Relaxed structures: Pt3NiGeSi3

In Pt3NiGeSi3 at 5 GPa, every Ni atom was replaced by Co or Pd. Each began in the structure of Pt3NiGeSi3, and the atoms and the lattice relaxed at 5 GPa within its symmetry.

Pt3NiGeSi3 (Pm), at 5 GPa, relaxed in r2SCAN:
{"group": "Pm", "cell": {"a": 5.472, "b": 3.538, "c": 5.892, "beta": 90.06}, "sites": [["Ge", "1a", 0.6667, 0, 0.9024], ["Ni", "1b", 0.4929, 0.5, 0.6889], ["Pt", "1a", 0.0019, 0, 0.1983], ["Pt", "1a", 0.5007, 0, 0.3218], ["Pt", "1b", 0.0069, 0.5, 0.7997], ["Si", "1a", 0.1875, 0, 0.5887], ["Si", "1b", 0.3309, 0.5, 0.0745], ["Si", "1b", 0.8123, 0.5, 0.4257]]}

Pt3CoGeSi3 (Pm), at 5 GPa, relaxed in PBEsol:
{"group": "Pm", "cell": {"a": 5.394, "b": 3.515, "c": 5.878, "beta": 90.25}, "sites": [["Co", "1b", 0.491, 0.5, 0.69], ["Ge", "1a", 0.6628, 0, 0.8977], ["Pt", "1a", 0.003, 0, 0.1986], ["Pt", "1a", 0.5027, 0, 0.3184], ["Pt", "1b", 0.0008, 0.5, 0.8016], ["Si", "1a", 0.197, 0, 0.5952], ["Si", "1b", 0.3322, 0.5, 0.0716], ["Si", "1b", 0.8105, 0.5, 0.4268]]}

Pt3CoGeSi3 (Pm), at 5 GPa, relaxed in r2SCAN:
{"group": "Pm", "cell": {"a": 5.41, "b": 3.523, "c": 5.912, "beta": 90.26}, "sites": [["Co", "1b", 0.4936, 0.5, 0.6918], ["Ge", "1a", 0.6633, 0, 0.9004], ["Pt", "1a", 0.001, 0, 0.2001], ["Pt", "1a", 0.5007, 0, 0.3182], ["Pt", "1b", 0.0034, 0.5, 0.7989], ["Si", "1a", 0.1966, 0, 0.5931], ["Si", "1b", 0.3322, 0.5, 0.0702], ["Si", "1b", 0.8092, 0.5, 0.4273]]}

Pt3PdGeSi3 (Pm), at 5 GPa, relaxed in PBEsol:
{"group": "Pm", "cell": {"a": 5.564, "b": 3.572, "c": 5.933, "beta": 90.12}, "sites": [["Ge", "1a", 0.6784, 0, 0.0862], ["Pd", "1b", 0.4924, 0.5, 0.3164], ["Pt", "1a", 0.0062, 0, 0.8031], ["Pt", "1a", 0.5003, 0, 0.6849], ["Pt", "1b", 0.0054, 0.5, 0.196], ["Si", "1a", 0.1763, 0, 0.4171], ["Si", "1b", 0.3209, 0.5, 0.9142], ["Si", "1b", 0.82, 0.5, 0.582]]}

Pt3PdGeSi3 (Pm), at 5 GPa, relaxed in r2SCAN:
{"group": "Pm", "cell": {"a": 5.595, "b": 3.575, "c": 5.972, "beta": 90.14}, "sites": [["Ge", "1a", 0.68, 0, 0.0838], ["Pd", "1b", 0.4959, 0.5, 0.3151], ["Pt", "1a", 0.0033, 0, 0.8011], ["Pt", "1a", 0.4967, 0, 0.6862], ["Pt", "1b", 0.0085, 0.5, 0.1982], ["Si", "1a", 0.1763, 0, 0.4191], ["Si", "1b", 0.3199, 0.5, 0.9156], ["Si", "1b", 0.8196, 0.5, 0.5808]]}
